Relaxed structures: CaYPt2

In CaYPt2, every Ca atom was replaced by Mg, Sc or Ba. Each began in the structure of CaYPt2, and the atoms and the lattice relaxed within its symmetry.

CaYPt2 (P4/mmm), relaxed in r2SCAN (our DFT code):
{"group": "P4/mmm", "cell": {"a": 3.483, "c": 6.971}, "sites": [["Ca", "1a", 0, 0, 0], ["Pt", "2h", 0.5, 0.5, 0.2678], ["Y", "1b", 0, 0, 0.5]]}

CaYPt2 (P4/mmm), relaxed in PBEsol (our DFT code):
{"group": "P4/mmm", "cell": {"a": 3.452, "c": 6.903}, "sites": [["Ca", "1a", 0, 0, 0], ["Pt", "2h", 0.5, 0.5, 0.2678], ["Y", "1b", 0, 0, 0.5]]}

CaYPt2 (P4/mmm), relaxed in r2SCAN+SOC (our DFT code):
{"group": "P4/mmm", "cell": {"a": 3.484, "c": 6.955}, "sites": [["Ca", "1a", 0, 0, 0], ["Pt", "2h", 0.5, 0.5, 0.2678], ["Y", "1b", 0, 0, 0.5]]}

CaYPt2 (P4/mmm), relaxed in OFR2 (VASP):
{"group": "P4/mmm", "cell": {"a": 3.458, "c": 6.923}, "sites": [["Ca", "1a", 0, 0, 0], ["Pt", "2h", 0.5, 0.5, 0.2679], ["Y", "1b", 0, 0, 0.5]]}

CaYPt2 (P4/mmm), relaxed in HSEsol+SOC (our DFT code):
{"group": "P4/mmm", "cell": {"a": 3.471, "c": 6.845}, "sites": [["Ca", "1a", 0, 0, 0], ["Pt", "2h", 0.5, 0.5, 0.2696], ["Y", "1b", 0, 0, 0.5]]}

CaYPt2 (P4/mmm), relaxed in HSE06 (our DFT code):
{"group": "P4/mmm", "cell": {"a": 3.495, "c": 7.018}, "sites": [["Ca", "1a", 0, 0, 0], ["Pt", "2h", 0.5, 0.5, 0.2719], ["Y", "1b", 0, 0, 0.5]]}

MgYPt2 (P4/mmm), relaxed in r2SCAN+SOC (our DFT code):
{"group": "P4/mmm", "cell": {"a": 3.478, "c": 6.106}, "sites": [["Mg", "1a", 0, 0, 0], ["Pt", "2h", 0.5, 0.5, 0.2291], ["Y", "1b", 0, 0, 0.5]]}

MgYPt2 (P4/mmm), relaxed in OFR2 (VASP):
{"group": "P4/mmm", "cell": {"a": 3.459, "c": 6.072}, "sites": [["Mg", "1a", 0, 0, 0], ["Pt", "2h", 0.5, 0.5, 0.2299], ["Y", "1b", 0, 0, 0.5]]}

MgYPt2 (P4/mmm), relaxed in HSEsol+SOC (our DFT code):
{"group": "P4/mmm", "cell": {"a": 3.456, "c": 6.02}, "sites": [["Mg", "1a", 0, 0, 0], ["Pt", "2h", 0.5, 0.5, 0.2311], ["Y", "1b", 0, 0, 0.5]]}

MgYPt2 (P4/mmm), relaxed in HSE06 (our DFT code):
{"group": "P4/mmm", "cell": {"a": 3.493, "c": 6.067}, "sites": [["Mg", "1a", 0, 0, 0], ["Pt", "2h", 0.5, 0.5, 0.2309], ["Y", "1b", 0, 0, 0.5]]}

ScYPt2 (P4/mmm), relaxed in PBEsol (our DFT code):
{"group": "P4/mmm", "cell": {"a": 3.331, "c": 6.807}, "sites": [["Pt", "2h", 0.5, 0.5, 0.227], ["Sc", "1a", 0, 0, 0], ["Y", "1b", 0, 0, 0.5]]}

ScYPt2 (P4/mmm), relaxed in r2SCAN+SOC (our DFT code):
{"group": "P4/mmm", "cell": {"a": 3.358, "c": 6.852}, "sites": [["Pt", "2h", 0.5, 0.5, 0.2259], ["Sc", "1a", 0, 0, 0], ["Y", "1b", 0, 0, 0.5]]}

ScYPt2 (P4/mmm), relaxed in OFR2 (VASP):
{"group": "P4/mmm", "cell": {"a": 3.341, "c": 6.811}, "sites": [["Pt", "2h", 0.5, 0.5, 0.2277], ["Sc", "1a", 0, 0, 0], ["Y", "1b", 0, 0, 0.5]]}

ScYPt2 (P4/mmm), relaxed in HSEsol+SOC (our DFT code):
{"group": "P4/mmm", "cell": {"a": 3.356, "c": 6.703}, "sites": [["Pt", "2h", 0.5, 0.5, 0.2261], ["Sc", "1a", 0, 0, 0], ["Y", "1b", 0, 0, 0.5]]}

ScYPt2 (P4/mmm), relaxed in HSE06 (our DFT code):
{"group": "P4/mmm", "cell": {"a": 3.391, "c": 6.756}, "sites": [["Pt", "2h", 0.5, 0.5, 0.2273], ["Sc", "1a", 0, 0, 0], ["Y", "1b", 0, 0, 0.5]]}

BaYPt2 (P4/mmm), relaxed in r2SCAN+SOC (our DFT code):
{"group": "P4/mmm", "cell": {"a": 3.602, "c": 7.509}, "sites": [["Ba", "1a", 0, 0, 0], ["Pt", "2h", 0.5, 0.5, 0.3003], ["Y", "1b", 0, 0, 0.5]]}

BaYPt2 (P4/mmm), relaxed in OFR2 (VASP):
{"group": "P4/mmm", "cell": {"a": 3.565, "c": 7.45}, "sites": [["Ba", "1a", 0, 0, 0], ["Pt", "2h", 0.5, 0.5, 0.298], ["Y", "1b", 0, 0, 0.5]]}

BaYPt2 (P4/mmm), relaxed in HSEsol+SOC (our DFT code):
{"group": "P4/mmm", "cell": {"a": 3.583, "c": 7.358}, "sites": [["Ba", "1a", 0, 0, 0], ["Pt", "2h", 0.5, 0.5, 0.3003], ["Y", "1b", 0, 0, 0.5]]}

BaYPt2 (P4/mmm), relaxed in HSE06 (our DFT code):
{"group": "P4/mmm", "cell": {"a": 3.629, "c": 7.441}, "sites": [["Ba", "1a", 0, 0, 0], ["Pt", "2h", 0.5, 0.5, 0.3006], ["Y", "1b", 0, 0, 0.5]]}

BaYPt2 (P4/mmm), held on the lattice of CaYPt2, relaxed in r2SCAN (our DFT code):
{"group": "P4/mmm", "cell": {"a": 3.483, "c": 6.971}, "sites": [["Ba", "1a", 0, 0, 0], ["Pt", "2h", 0.5, 0.5, 0.2884], ["Y", "1b", 0, 0, 0.5]]}

BaYPt2 (P4/mmm), held on the lattice of CaYPt2, relaxed in PBEsol (our DFT code):
{"group": "P4/mmm", "cell": {"a": 3.452, "c": 6.903}, "sites": [["Ba", "1a", 0, 0, 0], ["Pt", "2h", 0.5, 0.5, 0.2868], ["Y", "1b", 0, 0, 0.5]]}

BaYPt2 (P4/mmm), held on the lattice of CaYPt2, relaxed in r2SCAN+SOC (our DFT code):
{"group": "P4/mmm", "cell": {"a": 3.484, "c": 6.955}, "sites": [["Ba", "1a", 0, 0, 0], ["Pt", "2h", 0.5, 0.5, 0.2891], ["Y", "1b", 0, 0, 0.5]]}

BaYPt2 (P4/mmm), held on the lattice of CaYPt2, relaxed in OFR2 (VASP):
{"group": "P4/mmm", "cell": {"a": 3.458, "c": 6.923}, "sites": [["Ba", "1a", 0, 0, 0], ["Pt", "2h", 0.5, 0.5, 0.2872], ["Y", "1b", 0, 0, 0.5]]}

BaYPt2 (P4/mmm), held on the lattice of CaYPt2, relaxed in HSEsol+SOC (our DFT code):
{"group": "P4/mmm", "cell": {"a": 3.472, "c": 6.845}, "sites": [["Ba", "1a", 0, 0, 0], ["Pt", "2h", 0.5, 0.5, 0.2886], ["Y", "1b", 0, 0, 0.5]]}

BaYPt2 (P4/mmm), held on the lattice of CaYPt2, relaxed in HSE06 (our DFT code):
{"group": "P4/mmm", "cell": {"a": 3.496, "c": 7.019}, "sites": [["Ba", "1a", 0, 0, 0], ["Pt", "2h", 0.5, 0.5, 0.2898], ["Y", "1b", 0, 0, 0.5]]}
